Relaxed structures: MoVS2Se2

One point defect at a time was put into MoVS2Se2: S vacancy (next to 3 Mo); Se vacancy (next to 3 V); H interstitial. The perfect cell has 24 atoms. Its lattice was held, and the atoms relaxed.

MoVS2Se2 (P3m1), spin-polarized, relaxed in PBE+D3(BJ) (GPAW):
{"group": "P3m1", "cell": {"a": 3.213, "c": 12.197}, "sites": [["Mo", "1c", "2/3", "1/3", 0.2381], ["S", "1a", 0, 0, 0.1131], ["S", "1c", "2/3", "1/3", 0.8799], ["Se", "1a", 0, 0, 0.3785], ["Se", "1c", "2/3", "1/3", 0.6271], ["V", "1a", 0, 0, 0.7633]]}

A neutral S vacancy (next to 3 Mo) in MoVS2Se2 (P3m1), 24-atom cell, spin-polarized, relaxed in PBE+D3(BJ) (GPAW):
{"group": "P3m1", "cell": {"a": 6.426, "c": 12.197}, "sites": [["Mo", "1b", "1/3", "2/3", 0.7614], ["Mo", "3d", 0.3297, 0.1649, 0.7623], ["S", "1b", "1/3", "2/3", 0.1196], ["S", "3d", 0.0021, 0.501, 0.8862], ["S", "3d", 0.3336, 0.1668, 0.1198], ["Se", "1a", 0, 0, 0.6239], ["Se", "1b", "1/3", "2/3", 0.3725], ["Se", "3d", 0.333, 0.1665, 0.3725], ["Se", "3d", 0.5028, 0.0055, 0.6223], ["V", "1a", 0, 0, 0.2361], ["V", "3d", 0.0002, 0.5001, 0.2368]]}

A neutral Se vacancy (next to 3 V) in MoVS2Se2 (P3m1), 24-atom cell, spin-polarized, relaxed in PBE+D3(BJ) (GPAW):
{"group": "P3m1", "cell": {"a": 6.426, "c": 12.197}, "sites": [["Mo", "1b", "1/3", "2/3", 0.7603], ["Mo", "3d", 0.3335, 0.1667, 0.7597], ["S", "1a", 0, 0, 0.8848], ["S", "1b", "1/3", "2/3", 0.1637], ["S", "3d", 0.3313, 0.1657, 0.1135], ["S", "3d", 0.5001, 0.0002, 0.8852], ["Se", "1a", 0, 0, 0.6199], ["Se", "3d", 0.001, 0.5005, 0.6196], ["Se", "3d", 0.3315, 0.1658, 0.3744], ["V", "1a", 0, 0, 0.2373], ["V", "3d", 0.5198, 0.0396, 0.2348]]}

A neutral H interstitial in MoVS2Se2 (P3m1), 24-atom cell, spin-polarized, relaxed in PBE+D3(BJ) (GPAW):
{"group": "P3m1", "cell": {"a": 6.426, "c": 12.197}, "sites": [["H", "1a", 0, 0, 0.2386], ["Mo", "1c", "2/3", "1/3", 0.7569], ["Mo", "3d", 0.1666, 0.3332, 0.7568], ["S", "1b", "1/3", "2/3", 0.8817], ["S", "1c", "2/3", "1/3", 0.1174], ["S", "3d", 0.1699, 0.3398, 0.1131], ["S", "3d", 0.3333, 0.1667, 0.8819], ["Se", "1b", "1/3", "2/3", 0.6167], ["Se", "1c", "2/3", "1/3", 0.3649], ["Se", "3d", 0.1688, 0.3376, 0.3704], ["Se", "3d", 0.3335, 0.1668, 0.6164], ["V", "1b", "1/3", "2/3", 0.232], ["V", "3d", 0.3251, 0.1625, 0.2322]]}
